Computed properties of Ba2Ru2O7 (Fd-3m)

Ba2Ru2O7 was built from Ca2Ru2O7 (Fd-3m) by replacing Ca by Ba.

The geometry is from r2SCAN (VASP, 520 eV cutoff) under symmetry constraints. Values from the machine-learned potential SevenNet-0 follow a separate relaxation.

Computing times, on virtual CPUs of a shared AMD EPYC server
Method | k-points | One run
r2SCAN (VASP) | 6×6×6 | not given
r2SCAN (GPAW) | 6×6×6 | 18 min on 8 CPUs
r2SCAN-L (VASP) | 6×6×6 | not given
SCAN (VASP) | 6×6×6 | not given
SevenNet-0 | n/a | under 1 s on 1 CPU
One run is the wall time to compute the 22-atom cell from scratch, at fixed geometry with those k-points, plus any analysis of its bands, orbitals and charges, which differs between methods.

The density of states is a broadened average over interpolated bands, and can be 20% or more from the value at the Fermi level itself.

The crystal is cubic (Fd-3m). Its primitive cell in POSCAR format:
Ba2Ru2O7
1.0
0 5.3375 5.3375
5.3375 0 5.3375
5.3375 5.3375 0
O Ba Ru
14 4 4
Direct
0.75 0.75 0.75
0.5 0.5 0.5
0.434 0.066 0.066
0.816 0.184 0.184
0.816 0.184 0.816
0.434 0.066 0.434
0.066 0.434 0.434
0.184 0.816 0.816
0.184 0.816 0.184
0.066 0.434 0.066
0.816 0.816 0.184
0.434 0.434 0.066
0.184 0.184 0.816
0.066 0.066 0.434
0.625 0.625 0.625
0.125 0.625 0.625
0.625 0.625 0.125
0.625 0.125 0.625
0.125 0.125 0.125
0.625 0.125 0.125
0.125 0.125 0.625
0.125 0.625 0.125

At 0 K, SevenNet-0 finds it unstable, with imaginary vibration at the zone centre (down to 57i cm⁻¹).

Method | Formation energy (eV/atom) | Volume per atom (Å³) | Bulk modulus (GPa) | Density of states within 0.4 eV of E_F (states/eV per atom)
r2SCAN | −1.721 | 13.82 | n/a | 0.84
SevenNet-0 | −1.556 | 14.36 | 138 | n/a

It has no band gap in r2SCAN, and the states at the Fermi level are mainly O p and Ru d. The hybrid HSE06 in the program VASP has no result, as it failed a test of convergence. PBEsol+DMFT in the program w2dynamics has no result, as its moments came out too far above those with which the cell was relaxed.